Relaxed structures: In3GaN4

Biaxial strain was applied to In3GaN4 in the (001) plane. Positive strain is tensile. The atoms and the rest of the lattice relaxed, so that the only stress is the imposed one.

In3GaN4 (P-43m), relaxed in LAK (VASP):
{"group": "P-43m", "cell": {"a": 4.934}, "sites": [["Ga", "1b", 0.5, 0.5, 0.5], ["In", "3d", 0, 0, 0.5], ["N", "4e", 0.2653, 0.2653, 0.7347]]}

In3GaN4 (P-43m), -0.75% biaxial strain in the (001) plane, relaxed in PBEsol (VASP):
{"group": "P-42m", "cell": {"a": 4.827, "c": 4.911}, "sites": [["Ga", "1b", 0.5, 0.5, 0.5], ["In", "1c", 0, 0, 0.5], ["In", "2e", 0, 0.5, 0], ["N", "4n", 0.2657, 0.2657, 0.7345]]}

In3GaN4 (P-43m), +0.75% biaxial strain in the (001) plane, relaxed in PBEsol (VASP):
{"group": "P-42m", "cell": {"a": 4.9, "c": 4.816}, "sites": [["Ga", "1b", 0.5, 0.5, 0.5], ["In", "1c", 0, 0, 0.5], ["In", "2e", 0, 0.5, 0], ["N", "4n", 0.2655, 0.2655, 0.7343]]}

In3GaN4 (P-43m), +1.5% biaxial strain in the (001) plane, relaxed in PBEsol (VASP):
{"group": "P-42m", "cell": {"a": 4.937, "c": 4.767}, "sites": [["Ga", "1b", 0.5, 0.5, 0.5], ["In", "1c", 0, 0, 0.5], ["In", "2e", 0, 0.5, 0], ["N", "4n", 0.2654, 0.2654, 0.7341]]}

In3GaN4 (P-43m), +1.5% biaxial strain in the (001) plane, relaxed in LAK (VASP):
{"group": "P-42m", "cell": {"a": 5.008, "c": 4.836}, "sites": [["Ga", "1b", 0.5, 0.5, 0.5], ["In", "1c", 0, 0, 0.5], ["In", "2e", 0, 0.5, 0], ["N", "4n", 0.265, 0.265, 0.7344]]}

In3GaN4 (P-43m), +1.5% biaxial strain in the (001) plane, other dimensions held, relaxed in PBEsol (VASP):
{"group": "P-42m", "cell": {"a": 4.937, "c": 4.864}, "sites": [["Ga", "1b", 0.5, 0.5, 0.5], ["In", "1c", 0, 0, 0.5], ["In", "2e", 0, 0.5, 0], ["N", "4n", 0.2654, 0.2654, 0.7345]]}
